Monoclinic Sc2Zr2Se5S from first principles

This crystal was derived from ScZrSe3 (P-6c2) by replacing 16.7% of the Se by S in an ordered pattern.

Our DFT code relaxed the cell in r2SCAN, with our DFT code's soft PAW datasets, plane waves to 500 eV, Gaussian smearing of 0.1 eV. A copy was also relaxed with the hybrid HSE06 (our DFT code) and PBEsol (our DFT code).

Computing times, on virtual CPUs of a shared AMD EPYC server
Method | k-points | One run
r2SCAN (our DFT code) | 6×6×5 | 2.2 min on 1 CPU
PBEsol (our DFT code) | 6×6×5 | 95 s on 1 CPU
SCAN (VASP) | 6×6×5 | not given
HSE06 (our DFT code) | 6×6×5 | 96 s on 8 CPUs
One run is the wall time to compute the 10-atom cell from scratch, at fixed geometry with those k-points, plus any analysis of its bands, orbitals and charges, which differs between methods.

The formation energy's elemental references include the S8 molecule. HSE06 tends to make a metal's bands too wide and its moments too large, so a GGA is often nearer to measurement. The density of states is a broadened average over interpolated bands, and can be 20% or more from the value at the Fermi level itself.

The crystal is monoclinic (Pm). Its primitive cell in fractional coordinates:
a, b, c = 6.562, 6.553, 6.402 Å; α, β, γ = 90°, 90°, 119.52°
Sc 0.0065 0.0018 0.0018
Sc 0.0065 0.0018 0.4982
S 0.3061 0.9735 0.25
Se 0.6697 0.6692 0.25
Se 0.0016 0.3334 0.25
Se 0.999 0.668 0.75
Se 0.3353 0.3352 0.75
Se 0.6707 0.0038 0.75
Zr 0.3356 0.6732 0.0018
Zr 0.3356 0.6732 0.4982

Formation energy (eV/atom): r2SCAN gives −1.774, HSE06 gives −1.732, PBEsol gives −1.568
Volume per atom (Å³): r2SCAN gives 23.96, HSE06 gives 23.74, PBEsol gives 22.84
Bulk modulus (GPa): r2SCAN gives 48, PBEsol gives 47
Density of states within 0.4 eV of E_F (states/eV per atom): r2SCAN gives 0.28, HSE06 gives 0.22, PBEsol gives 0.30
Shear modulus (GPa): r2SCAN gives 37, PBEsol gives 36
Debye temperature from elasticity (K): r2SCAN gives 313, PBEsol gives 309

It has no band gap in r2SCAN, and the states at the Fermi level are mainly Zr d and Sc d. It has none in HSE06 either.

At 0 K, PBEsol finds no imaginary vibration at the zone centre.